Cs3TeO4F (P-43m)

The starting structure is a calculated one, made by putting other elements into a structure from the Materials Project or the Crystallography Open Database and relaxing it with the learned potential PET-OMat.

The geometry is from r2SCAN (our DFT code, 500 eV cutoff) under symmetry constraints. Single-point runs followed with the hybrid HSE06 (our DFT code) and the hybrid HSEsol+SOC (our DFT code). Values from PBEsol (our DFT code) follow a separate relaxation.

Computing times, on virtual CPUs of a shared AMD EPYC server
Method | k-points | One run
r2SCAN (our DFT code) | 5×5×5 | 34 s on 1 CPU
PBEsol (our DFT code) | 5×5×5 | 17 s on 1 CPU
r2SCAN+D4 (our DFT code) | 5×5×5 | 21 s on 1 CPU
rMS-RPBEl (VASP) | 5×5×5 | not given
HSE06 (our DFT code) | 3×3×3 | 46 s on 1 CPU
HSEsol+SOC (our DFT code) | 3×3×3 | 3.4 min on 2 CPUs
HSE06+BSE (VASP) | 4×4×4 | not given
One run is the wall time to compute the 9-atom cell from scratch, at fixed geometry with those k-points, plus any analysis of its bands, orbitals and charges, which differs between methods. The time of a method with +BSE in its name includes its semilocal bands and screening, but not the run whose gap it borrows.

HSEsol is HSE06's screened hybrid on PBEsol in place of PBE.

Property | Method and value
Band gap (eV) | r2SCAN gives 3.84, HSE06 gives 5.06, PBEsol gives 3.13, HSEsol+SOC gives 4.96
Formation energy (eV/atom) | r2SCAN gives −1.815, PBEsol gives −1.704
Volume per atom (Å³) | r2SCAN gives 26.23, PBEsol gives 25.63
Mean static permittivity | r2SCAN gives 7.1, PBEsol gives 8.6
Bulk modulus (GPa) | PBEsol gives 23
Harmonic-mean electron mass (m_e) | r2SCAN gives 0.707, PBEsol gives 0.727

In r2SCAN the gap is nearly direct; the valence edge is mainly F p. rMS-RPBEl in the program VASP disagrees on the volume per atom, giving 29.63 Å³. Excitons were added by the Bethe-Salpeter equation (HSE06+BSE, in VASP), on PBEsol bands moved rigidly to the gap of HSE06. In tests, such excitons' binding energies lay up to 35% above those of published calculations. The ions are held still. In a polar crystal their screening weakens the real binding, at times severalfold if it is well under 1 eV. HSE06's gap is often 1 to 3 eV too narrow in a wide-gap crystal, and about 1 eV in a thin film, which puts the excitons too low by as much, and an index up to 15% too high. In HSE06+BSE, the lowest direct exciton's binding energy is 2.64 eV and the lowest bright exciton's energy is 3.56 eV. The binding energy counts from the smallest direct gap, and that exciton is dark or weak.

At 0 K, r2SCAN finds no imaginary vibration at the zone centre, though the machine-learned potential SevenNet-l3i5+D3(BJ) finds a vibration that is very soft or unstable.

data_Cs3TeO4F
_symmetry_space_group_name_H-M 'P-43m'
_symmetry_Int_Tables_number 215
_cell_length_a 6.18
_cell_length_b 6.18
_cell_length_c 6.18
_cell_angle_alpha 90
_cell_angle_beta 90
_cell_angle_gamma 90
loop_
_atom_site_label
_atom_site_fract_x
_atom_site_fract_y
_atom_site_fract_z
O1 0.1703 0.1703 0.1703
F1 0.5 0.5 0.5
Te1 0 0 0
Cs1 0 0.5 0.5

Cs has 2 F at 3.09 and 4 O at 3.07 Å; Te has 4 O at 1.82 Å.